Tetragonal NaNbWO6 from first principles

This crystal was built from LiNbWO6 (P-421m) by replacing Li by Na.

The geometry is from HSE06 (VASP, 520 eV cutoff) under symmetry constraints. Single-point runs followed with G0W0@r2SCAN (VASP). Values from r2SCAN (VASP) follow a separate relaxation.

Computing times, on virtual CPUs of a shared AMD EPYC server
Method | k-points | One run
HSE06 (VASP) | 3×3×2 | 13 min on 16 CPUs
r2SCAN (VASP) | 4×4×2 | 4.1 min on 2 CPUs
DD-r2SCANH (VASP) | 3×3×1 | 4.6 min on 8 CPUs
G0W0@r2SCAN (VASP) | 3×3×2 | 29 min on 16 CPUs
G0W0+BSE (VASP) | 5×5×3 | 23 min on 16 CPUs
One run is the wall time to compute the 18-atom cell from scratch, at fixed geometry with those k-points, plus any analysis of its bands, orbitals and charges, which differs between methods. One run of DD-r2SCANH (VASP) leaves out the run for its permittivity. Semilocal runs correct the energies, forces and stresses of HSE06 (VASP) for a coarse k-mesh, and a single run's time leaves them out. The time of a method with +BSE in its name includes its semilocal bands and screening, but not the run whose gap it borrows.

The G0W0@r2SCAN gap is rough, as its basis and k-mesh aren't fully converged. Spin-orbit coupling is left out of the properties listed below, though the crystal holds W. Optical values are for the mean permittivity over polarisations, from direct transitions, broadened by 0.1 eV or more, and lack excitons, local fields and phonons. They have a k-mesh of their own (10×10×4), which can leave them a few per cent off. For G0W0@r2SCAN they come from the transitions of r2SCAN, all moved by the difference between the direct gaps, which can jump by a few tenths of an eV where that gap changes its k-point or its bands. For HSE06 they come from its own bands, often on a coarser mesh. The onset of absorption is not the band gap. In tests on known crystals, it was typically 23% too low in PBEsol and 8% too low in r2SCAN, but 9% too high with the hybrid HSE06. In tests on transparent crystals, the index at 589 nm was typically 11% too high in PBEsol and 6% too high in r2SCAN, and 3 or 4% off with the hybrid HSE06. The HSE06 k-mesh is coarse, which can put its gap about 0.1 eV off.

{"space_group": "P-421m (No. 113)", "abc_angstrom": [4.738, 4.738, 9.971], "angles": [90, 90, 90], "sites": [["Na", "2c", 0.5, 0, 0.4321], ["O", "4e", 0.7155, 0.2155, 0.2072], ["O", "4e", 0.194, 0.306, 0.3619], ["O", "4e", 0.197, 0.303, 0.0728], ["Nb", "2c", 0.5, 0, 0.0854], ["W", "2c", 0, 0.5, 0.2452]]}

Na has 6 O at 2.17 to 2.67 Å; Nb has 6 O at 1.89 to 2.06 Å; W has 6 O at 1.74 to 2.17 Å.

Property | HSE06 | G0W0@r2SCAN | r2SCAN
Band gap (eV) | 3.90 | 3.93 | 2.81
Formation energy (eV/atom) | −2.403 | n/a | −2.576
Volume per atom (Å³) | 12.44 | n/a | 12.44
Onset of strong absorption (10 per μm), in eV | 4.63 | 4.62 | 3.54
Reflectance at 589 nm (%) | 13.3 | 14.4 | 17.4
Refractive index at 589 nm | 2.15 | 2.23 | 2.43

In HSE06 the gap is nearly direct; the valence edge is mainly O p; the conduction edge is mainly Nb d and W d. Excitons were added by the Bethe-Salpeter equation (G0W0+BSE, in VASP), on r2SCAN bands moved rigidly to the gap of G0W0@r2SCAN. In tests, such excitons' binding energies lay 10 to 90% above those of published calculations. The ions are held still. In a polar crystal their screening weakens the real binding, at times severalfold if it is well under 1 eV. The equation's k-mesh and limited bands can put its refractive index 5% off, or 10% near the absorption edge. Too narrow a borrowed gap puts the excitons too low by as much, and an index too high. In G0W0+BSE, the lowest direct exciton's binding energy is 0.62 eV and the mean refractive index at 589 nm is 2.31. The binding energy counts from the smallest direct gap, and that exciton is dark or weak.